Relaxed structures: HfSeO

Biaxial strain was applied to a sheet of HfSeO in its plane. Positive strain is tensile. Only the atoms relaxed in the strained cells.

A sheet of HfSeO, relaxed in rVV10 (Quantum ESPRESSO):
3
Lattice="3.4947 0 0 -1.7474 3.0265 0 0 0 15.7849" pbc="T T F"
Se 0 0 6.487
Hf 1.747 1.009 8.246
O 0 2.018 9.05

A sheet of HfSeO, relaxed in r2SCAN (VASP):
3
Lattice="3.4421 0 0 -1.721 2.9809 0 0 0 15.7849" pbc="T T F"
Se 0 0 6.514
Hf 1.721 0.994 8.238
O 0 1.987 9.031

A sheet of HfSeO, relaxed in PBE (CP2K):
3
Lattice="3.4509 0 0 -1.7254 2.9885 0 0 0 15.7849" pbc="T T F"
Se 0 0 6.501
Hf 1.725 0.996 8.244
O 0 1.992 9.039

A sheet of HfSeO, +0.5% biaxial strain in its plane, relaxed in PBEsol (VASP):
3
Lattice="3.4306 0 0 -1.7153 2.971 0 0 0 15.7849" pbc="T T F"
Se 0 0 6.51
Hf 1.715 0.99 8.242
O 0 1.981 9.03

A sheet of HfSeO, +0.5% biaxial strain in its plane, relaxed in rVV10 (Quantum ESPRESSO):
3
Lattice="3.5123 0 0 -1.7562 3.0418 0 0 0 15.7849" pbc="T T F"
Se 0 0 6.494
Hf 1.756 1.014 8.247
O 0 2.028 9.042

A sheet of HfSeO, +0.5% biaxial strain in its plane, relaxed in r2SCAN (VASP):
3
Lattice="3.4594 0 0 -1.7297 2.996 0 0 0 15.7849" pbc="T T F"
Se 0 0 6.52
Hf 1.73 0.999 8.238
O 0 1.997 9.024

A sheet of HfSeO, +0.5% biaxial strain in its plane, relaxed in PBE (CP2K):
3
Lattice="3.4681 0 0 -1.7341 3.0035 0 0 0 15.7849" pbc="T T F"
Se 0 0 6.507
Hf 1.734 1.001 8.244
O 0 2.002 9.032

A sheet of HfSeO, +1% biaxial strain in its plane, relaxed in PBEsol (VASP):
3
Lattice="3.4477 0 0 -1.7238 2.9858 0 0 0 15.7849" pbc="T T F"
Se 0 0 6.517
Hf 1.724 0.995 8.243
O 0 1.991 9.023

A sheet of HfSeO, +1% biaxial strain in its plane, relaxed in rVV10 (Quantum ESPRESSO):
3
Lattice="3.5298 0 0 -1.7649 3.0569 0 0 0 15.7849" pbc="T T F"
Se 0 0 6.5
Hf 1.765 1.019 8.247
O 0 2.038 9.035

A sheet of HfSeO, +1% biaxial strain in its plane, relaxed in r2SCAN (VASP):
3
Lattice="3.4766 0 0 -1.7383 3.0109 0 0 0 15.7849" pbc="T T F"
Se 0 0 6.527
Hf 1.738 1.004 8.239
O 0 2.007 9.017

A sheet of HfSeO, +1% biaxial strain in its plane, relaxed in PBE (CP2K):
3
Lattice="3.4854 0 0 -1.7427 3.0184 0 0 0 15.7849" pbc="T T F"
Se 0 0 6.513
Hf 1.743 1.006 8.244
O 0 2.012 9.025

A sheet of HfSeO, +2% biaxial strain in its plane, relaxed in PBEsol (VASP):
3
Lattice="3.4818 0 0 -1.7409 3.0154 0 0 0 15.7849" pbc="T T F"
Se 0 0 6.531
Hf 1.741 1.005 8.244
O 0 2.01 9.008

A sheet of HfSeO, +2% biaxial strain in its plane, relaxed in rVV10 (Quantum ESPRESSO):
3
Lattice="3.5648 0 0 -1.7824 3.0872 0 0 0 15.7849" pbc="T T F"
Se 0 0 6.514
Hf 1.782 1.029 8.248
O 0 2.058 9.021

A sheet of HfSeO, +2% biaxial strain in its plane, relaxed in r2SCAN (VASP):
3
Lattice="3.5111 0 0 -1.7555 3.0407 0 0 0 15.7849" pbc="T T F"
Se 0 0 6.54
Hf 1.756 1.014 8.239
O 0 2.027 9.004

A sheet of HfSeO, +2% biaxial strain in its plane, relaxed in PBE (CP2K):
3
Lattice="3.5199 0 0 -1.7599 3.0483 0 0 0 15.7849" pbc="T T F"
Se 0 0 6.526
Hf 1.76 1.016 8.245
O 0 2.032 9.012
